Relaxed structures: TiPt2Se3Te3

One point defect at a time was put into TiPt2Se3Te3: Ti-on-Te antisite (site 3 of 3); Pt vacancy (next to 3 Se and 3 Te). The perfect cell has 36 atoms. Its lattice was held, and the atoms relaxed.

A neutral Ti-on-Te antisite (site 3 of 3) in TiPt2Se3Te3 (P3m1), 36-atom cell, spin-polarized, relaxed in r2SCAN+D3(BJ):
{"group": "P3m1", "cell": {"a": 7.71, "c": 16.528}, "sites": [["Pt", "1c", "2/3", "1/3", 0.0149], ["Pt", "1c", "2/3", "1/3", 0.317], ["Pt", "3d", 0.165, 0.33, 0.0169], ["Pt", "3d", 0.1665, 0.333, 0.324], ["Se", "1a", 0, 0, 0.7465], ["Se", "1b", "1/3", "2/3", 0.2472], ["Se", "1b", "1/3", "2/3", 0.5754], ["Se", "3d", 0.0024, 0.5012, 0.7462], ["Se", "3d", 0.3173, 0.1587, 0.2415], ["Se", "3d", 0.3351, 0.1675, 0.5783], ["Te", "1a", 0, 0, 0.41], ["Te", "1b", "1/3", "2/3", 0.9149], ["Te", "3d", 0.0007, 0.5004, 0.1013], ["Te", "3d", 0.3284, 0.1642, 0.9295], ["Te", "3d", 0.5029, 0.0057, 0.4068], ["Ti", "1a", 0, 0, 0.0895], ["Ti", "1c", "2/3", "1/3", 0.6681], ["Ti", "3d", 0.1645, 0.329, 0.661]]}

A neutral Ti-on-Te antisite (site 3 of 3) in TiPt2Se3Te3 (P3m1), 36-atom cell, spin-polarized, relaxed in rVV10:
{"group": "P3m1", "cell": {"a": 7.861, "c": 16.663}, "sites": [["Pt", "1c", "2/3", "1/3", 0.012], ["Pt", "1c", "2/3", "1/3", 0.3195], ["Pt", "3d", 0.1644, 0.3288, 0.0149], ["Pt", "3d", 0.1664, 0.3327, 0.3261], ["Se", "1a", 0, 0, 0.7476], ["Se", "1b", "1/3", "2/3", 0.2481], ["Se", "1b", "1/3", "2/3", 0.576], ["Se", "3d", 0.0027, 0.5014, 0.7467], ["Se", "3d", 0.317, 0.1585, 0.2423], ["Se", "3d", 0.3351, 0.1675, 0.5783], ["Te", "1a", 0, 0, 0.4134], ["Te", "1b", "1/3", "2/3", 0.9108], ["Te", "3d", 0.0002, 0.5001, 0.1004], ["Te", "3d", 0.3286, 0.1643, 0.9254], ["Te", "3d", 0.5024, 0.0048, 0.4102], ["Ti", "1a", 0, 0, 0.0868], ["Ti", "1c", "2/3", "1/3", 0.6701], ["Ti", "3d", 0.1634, 0.3269, 0.6609]]}

A neutral Pt vacancy (next to 3 Se and 3 Te) in TiPt2Se3Te3 (P3m1), 36-atom cell, spin-polarized, relaxed in r2SCAN+D3(BJ) (doubtful: the cell, or its vacuum, may be too small for this result):
35
Lattice="3.855 -6.677 0 -7.7099 0 0 0 0 -16.5284" pbc="T T T"
Te -3.891 -4.423 -15.24
Te -0.062 -4.42 -15.204
Te -5.81 -1.102 -15.224
Te -1.974 -1.103 -15.24
Se 1.969 -5.593 -12.464
Se -3.84 -2.238 -12.469
Se -1.922 -5.602 -12.43
Se 0.031 -2.219 -12.43
Ti -1.919 -3.347 -11.059
Ti -0.011 -0.001 -11.058
Ti -5.722 -3.339 -11.039
Ti -3.83 -0.057 -11.043
Se 0.067 -4.495 -9.778
Se -3.848 -4.468 -9.649
Se -5.755 -1.135 -9.63
Se -1.914 -1.118 -9.647
Te -1.59 -5.225 -6.812
Te -0.129 -2.693 -6.812
Te -3.925 -2.189 -6.618
Te 2.16 -5.702 -6.495
Pt -0.027 -6.628 -5.235
Pt 1.868 -3.346 -5.235
Pt -2.054 -3.27 -5.093
Se -5.935 -1.029 -4.129
Se -0.043 -4.431 -3.906
Se -3.958 -4.301 -3.87
Se -2.114 -1.106 -3.869
Te -3.876 -2.218 -1.679
Te -1.958 -5.576 -1.597
Te 1.888 -5.546 -1.564
Te -0.009 -2.2 -1.597
Pt -1.955 -3.327 -0.178
Pt 3.822 -6.663 -0.136
Pt -0.04 -6.65 -0.144
Pt 1.88 -3.325 -0.144

A neutral Pt vacancy (next to 3 Se and 3 Te) in TiPt2Se3Te3 (P3m1), 36-atom cell, spin-polarized, relaxed in rVV10 (doubtful: the cell, or its vacuum, may be too small for this result):
35
Lattice="3.9304 -6.8076 0 -7.8608 0 0 0 0 -16.6631" pbc="T T T"
Te -3.969 -4.511 -15.313
Te -0.063 -4.506 -15.27
Te -5.921 -1.124 -15.297
Te -2.013 -1.123 -15.313
Se -3.914 -2.285 -12.563
Se -1.969 -5.696 -12.514
Se 2.005 -5.702 -12.547
Se 0.013 -2.262 -12.516
Ti 3.9 -6.789 -11.165
Ti -5.825 -3.397 -11.082
Ti -1.978 -3.395 -11.137
Ti -3.902 -0.077 -11.084
Se 0.054 -4.575 -9.856
Se -3.921 -4.547 -9.691
Se -5.868 -1.156 -9.686
Se -1.957 -1.147 -9.691
Te -1.658 -5.363 -6.92
Te -0.119 -2.698 -6.92
Te -3.997 -2.235 -6.754
Te 2.222 -5.826 -6.605
Pt -0.022 -6.766 -5.334
Pt 1.914 -3.414 -5.334
Pt -2.085 -3.339 -5.195
Se -6.057 -1.047 -4.206
Se -0.034 -4.524 -3.977
Se -4.021 -4.414 -3.947
Se -2.121 -1.124 -3.948
Te -3.952 -2.262 -1.689
Te -1.998 -5.685 -1.608
Te 1.924 -5.654 -1.574
Te -0.011 -2.242 -1.608
Pt -0.041 -6.78 -0.115
Pt 3.897 -6.793 -0.107
Pt -1.993 -3.393 -0.146
Pt 1.917 -3.39 -0.115
